Computed properties of HfMoSe2Te2 (P3m1)

HfMoSe2Te2 was built from HfPtSe2Te2 (P3m1; itself made from PtSe2 by substitution) by replacing Pt by Mo.

Method
r2SCAN+rVV10: meta-GGA DFT (our DFT code), gave the structure
rVV10: plane-wave DFT (our DFT code), relaxed for itself

Computing times, on virtual CPUs of a shared Intel Xeon (Granite Rapids) server
Method | k-points | One run
r2SCAN+rVV10 (our DFT code) | 11×11×3 | 3.7 min on 1 CPU
r2SCAN+rVV10 (VASP) | 11×11×3 | not given
rVV10 (our DFT code) | 11×11×3 | 92 s on 1 CPU
SCAN (VASP) | 11×11×3 | not given
One run is the wall time to compute the 6-atom cell from scratch, at fixed geometry with those k-points, plus any analysis of its bands, orbitals and charges, which differs between methods.

A machine-learned potential finds that this structure, once disturbed, distorts and gains at least 82 meV per atom. The density of states is a broadened average over interpolated bands, and can be 20% or more from the value at the Fermi level itself.

Structure
data_HfMoSe2Te2
_symmetry_space_group_name_H-M 'P3m1'
_symmetry_Int_Tables_number 156
_cell_length_a 3.654
_cell_length_b 3.654
_cell_length_c 13.124
_cell_angle_alpha 90
_cell_angle_beta 90
_cell_angle_gamma 120
loop_
_atom_site_label
_atom_site_fract_x
_atom_site_fract_y
_atom_site_fract_z
Se1 0.6667 0.3333 0.3586
Se2 0.3333 0.6667 0.1332
Te1 0.6667 0.3333 0.8846
Te2 0.3333 0.6667 0.6244
Hf1 0 0 0.4777
Mo1 0 0 0.0215

Properties
Property | Method and value
Formation energy (eV/atom) | r2SCAN+rVV10 gives −0.707, rVV10 gives −0.542
Volume per atom (Å³) | r2SCAN+rVV10 gives 25.29, rVV10 gives 26.02
Density of states at E_F (states/eV per atom) | r2SCAN+rVV10 gives 0.30, rVV10 gives 0.38

It has no band gap in r2SCAN+rVV10.